Computed properties of Mg3HgS4 (Cmmm)

The starting structure is that of Mg3ZnO4 (Cmmm), with Zn replaced by Hg and O replaced by S.

Structure relaxed by r2SCAN in the program VASP. Also run on that structure: G0W0@PBEsol (VASP). Relaxed separately: PBEsol (VASP).

Computing times, on virtual CPUs of a shared AMD EPYC server
Method | k-points | One run
r2SCAN (VASP) | 4×4×7 | not given
PBEsol (VASP) | 4×4×7 | not given
HSE06 (Quantum ESPRESSO) | 2×2×4 | 5.8 min on 16 CPUs
HSEsol (VASP) | 2×2×4 | not given
G0W0@PBEsol (VASP) | 2×2×4 | not given
evGW@r2SCAN (VASP) | 2×2×4 | not given
One run is the wall time to compute the 8-atom cell from scratch, at fixed geometry with those k-points, plus any analysis of its bands, orbitals and charges, which differs between methods.

The G0W0@PBEsol gap is rough, as its basis and k-mesh aren't fully converged. Spin-orbit coupling is left out of the properties listed below, though the crystal holds Hg. The formation energy's elemental references include the S8 molecule.

The crystal is orthorhombic (Cmmm). Its primitive cell in fractional coordinates:
a, b, c = 6.494, 6.494, 3.748 Å; α, β, γ = 90°, 90°, 109.56°
Mg 0.5 0.5 0
Mg 0 0.5 0.5
Mg 0.5 0 0.5
S 0.2568 0.7432 0
S 0.7376 0.7376 0.5
S 0.2624 0.2624 0.5
S 0.7432 0.2568 0
Hg 0 0 0

Mg has 6 S at 2.58 to 2.65 Å; Hg has 6 S at 2.72 Å.

Property | Method and value
Band gap (eV) | r2SCAN gives 0.60, G0W0@PBEsol gives 1.04, PBEsol gives 0.16
Formation energy (eV/atom) | r2SCAN gives −1.221, PBEsol gives −1.079
Volume per atom (Å³) | r2SCAN gives 18.62, PBEsol gives 18.33
Harmonic-mean electron mass (m_e) | r2SCAN gives 0.249
Highest TO phonon at Γ (cm⁻¹) | PBEsol gives 319

In r2SCAN the gap is direct; the valence edge is mainly S p and Hg d; the conduction edge is mainly Hg s. In GPAW, PBEsol gives a band gap of 0.26 eV (while in VASP it gives 0.16 eV). evGW@r2SCAN tends to overestimate gaps. The self-consistent evGW@r2SCAN in the program VASP gives a band gap of 1.56 eV. GLLB-SC in the program GPAW has no result, as it failed a test of convergence.

At 0 K, PBEsol finds it unstable against strain.